Relaxed structures: YScN2

In YScN2, every Y atom was replaced by La or Lu. Each began in the structure of YScN2, and the atoms and the lattice relaxed within its symmetry.

YScN2 (P3m1), relaxed in r2SCAN:
{"group": "P3m1", "cell": {"a": 3.326, "c": 16.287}, "sites": [["N", "1a", 0, 0, 0.2514], ["N", "1a", 0, 0, 0.7616], ["N", "1b", "1/3", "2/3", 0.4085], ["N", "1b", "1/3", "2/3", 0.9184], ["N", "1c", "2/3", "1/3", 0.0751], ["N", "1c", "2/3", "1/3", 0.585], ["Sc", "1a", 0, 0, 0.9965], ["Sc", "1c", "2/3", "1/3", 0.3299], ["Sc", "1c", "2/3", "1/3", 0.8402], ["Y", "1a", 0, 0, 0.4965], ["Y", "1b", "1/3", "2/3", 0.1633], ["Y", "1b", "1/3", "2/3", 0.6735]]}

YScN2 (P3m1), relaxed in r2SCAN+SOC:
{"group": "P3m1", "cell": {"a": 3.326, "c": 16.287}, "sites": [["N", "1a", 0, 0, 0.2514], ["N", "1a", 0, 0, 0.7616], ["N", "1b", "1/3", "2/3", 0.4085], ["N", "1b", "1/3", "2/3", 0.9184], ["N", "1c", "2/3", "1/3", 0.0752], ["N", "1c", "2/3", "1/3", 0.585], ["Sc", "1a", 0, 0, 0.9965], ["Sc", "1c", "2/3", "1/3", 0.3299], ["Sc", "1c", "2/3", "1/3", 0.8402], ["Y", "1a", 0, 0, 0.4965], ["Y", "1b", "1/3", "2/3", 0.1633], ["Y", "1b", "1/3", "2/3", 0.6735]]}

LaScN2 (P3m1), relaxed in r2SCAN:
{"group": "P3m1", "cell": {"a": 3.452, "c": 17.197}, "sites": [["La", "1a", 0, 0, 0.4931], ["La", "1b", "1/3", "2/3", 0.16], ["La", "1b", "1/3", "2/3", 0.6814], ["N", "1a", 0, 0, 0.2527], ["N", "1a", 0, 0, 0.7739], ["N", "1b", "1/3", "2/3", 0.399], ["N", "1b", "1/3", "2/3", 0.9199], ["N", "1c", "2/3", "1/3", 0.0659], ["N", "1c", "2/3", "1/3", 0.5865], ["Sc", "1a", 0, 0, 0.9932], ["Sc", "1c", "2/3", "1/3", 0.3265], ["Sc", "1c", "2/3", "1/3", 0.8479]]}

LaScN2 (P3m1), relaxed in PBEsol:
{"group": "P3m1", "cell": {"a": 3.419, "c": 17.073}, "sites": [["La", "1a", 0, 0, 0.4928], ["La", "1b", "1/3", "2/3", 0.1598], ["La", "1b", "1/3", "2/3", 0.6816], ["N", "1a", 0, 0, 0.2529], ["N", "1a", 0, 0, 0.7746], ["N", "1b", "1/3", "2/3", 0.3987], ["N", "1b", "1/3", "2/3", 0.92], ["N", "1c", "2/3", "1/3", 0.0656], ["N", "1c", "2/3", "1/3", 0.5867], ["Sc", "1a", 0, 0, 0.993], ["Sc", "1c", "2/3", "1/3", 0.3262], ["Sc", "1c", "2/3", "1/3", 0.8481]]}

LaScN2 (P3m1), relaxed in r2SCAN+SOC:
{"group": "P3m1", "cell": {"a": 3.452, "c": 17.195}, "sites": [["La", "1a", 0, 0, 0.4932], ["La", "1b", "1/3", "2/3", 0.1601], ["La", "1b", "1/3", "2/3", 0.6816], ["N", "1a", 0, 0, 0.2526], ["N", "1a", 0, 0, 0.7738], ["N", "1b", "1/3", "2/3", 0.3989], ["N", "1b", "1/3", "2/3", 0.9197], ["N", "1c", "2/3", "1/3", 0.0658], ["N", "1c", "2/3", "1/3", 0.5864], ["Sc", "1a", 0, 0, 0.9932], ["Sc", "1c", "2/3", "1/3", 0.3265], ["Sc", "1c", "2/3", "1/3", 0.848]]}

LuScN2 (P3m1), relaxed in PBEsol:
{"group": "P3m1", "cell": {"a": 3.244, "c": 15.877}, "sites": [["Lu", "1a", 0, 0, 0.4978], ["Lu", "1b", "1/3", "2/3", 0.1646], ["Lu", "1b", "1/3", "2/3", 0.671], ["N", "1a", 0, 0, 0.2508], ["N", "1a", 0, 0, 0.7569], ["N", "1b", "1/3", "2/3", 0.4118], ["N", "1b", "1/3", "2/3", 0.9177], ["N", "1c", "2/3", "1/3", 0.0784], ["N", "1c", "2/3", "1/3", 0.5844], ["Sc", "1a", 0, 0, 0.9978], ["Sc", "1c", "2/3", "1/3", 0.3312], ["Sc", "1c", "2/3", "1/3", 0.8376]]}

LuScN2 (P3m1), relaxed in r2SCAN+SOC:
{"group": "P3m1", "cell": {"a": 3.266, "c": 15.986}, "sites": [["Lu", "1a", 0, 0, 0.4979], ["Lu", "1b", "1/3", "2/3", 0.1647], ["Lu", "1b", "1/3", "2/3", 0.6708], ["N", "1a", 0, 0, 0.2507], ["N", "1a", 0, 0, 0.7566], ["N", "1b", "1/3", "2/3", 0.412], ["N", "1b", "1/3", "2/3", 0.9177], ["N", "1c", "2/3", "1/3", 0.0787], ["N", "1c", "2/3", "1/3", 0.5843], ["Sc", "1a", 0, 0, 0.9979], ["Sc", "1c", "2/3", "1/3", 0.3313], ["Sc", "1c", "2/3", "1/3", 0.8374]]}

LaScN2 (P3m1), held on the lattice of YScN2, relaxed in r2SCAN:
{"group": "P3m1", "cell": {"a": 3.326, "c": 16.287}, "sites": [["La", "1a", 0, 0, 0.4919], ["La", "1b", "1/3", "2/3", 0.1587], ["La", "1b", "1/3", "2/3", 0.6828], ["N", "1a", 0, 0, 0.2539], ["N", "1a", 0, 0, 0.7776], ["N", "1b", "1/3", "2/3", 0.3969], ["N", "1b", "1/3", "2/3", 0.9206], ["N", "1c", "2/3", "1/3", 0.0637], ["N", "1c", "2/3", "1/3", 0.5873], ["Sc", "1a", 0, 0, 0.992], ["Sc", "1c", "2/3", "1/3", 0.3253], ["Sc", "1c", "2/3", "1/3", 0.8494]]}

LaScN2 (P3m1), held on the lattice of YScN2, relaxed in PBEsol:
{"group": "P3m1", "cell": {"a": 3.301, "c": 16.161}, "sites": [["La", "1a", 0, 0, 0.4918], ["La", "1b", "1/3", "2/3", 0.1587], ["La", "1b", "1/3", "2/3", 0.6829], ["N", "1a", 0, 0, 0.2546], ["N", "1a", 0, 0, 0.7777], ["N", "1b", "1/3", "2/3", 0.3969], ["N", "1b", "1/3", "2/3", 0.9203], ["N", "1c", "2/3", "1/3", 0.0631], ["N", "1c", "2/3", "1/3", 0.5873], ["Sc", "1a", 0, 0, 0.9919], ["Sc", "1c", "2/3", "1/3", 0.3254], ["Sc", "1c", "2/3", "1/3", 0.8494]]}

LaScN2 (P3m1), held on the lattice of YScN2, relaxed in r2SCAN+SOC:
{"group": "P3m1", "cell": {"a": 3.326, "c": 16.286}, "sites": [["La", "1a", 0, 0, 0.4919], ["La", "1b", "1/3", "2/3", 0.1587], ["La", "1b", "1/3", "2/3", 0.6828], ["N", "1a", 0, 0, 0.2539], ["N", "1a", 0, 0, 0.7775], ["N", "1b", "1/3", "2/3", 0.397], ["N", "1b", "1/3", "2/3", 0.9205], ["N", "1c", "2/3", "1/3", 0.0637], ["N", "1c", "2/3", "1/3", 0.5873], ["Sc", "1a", 0, 0, 0.992], ["Sc", "1c", "2/3", "1/3", 0.3254], ["Sc", "1c", "2/3", "1/3", 0.8494]]}
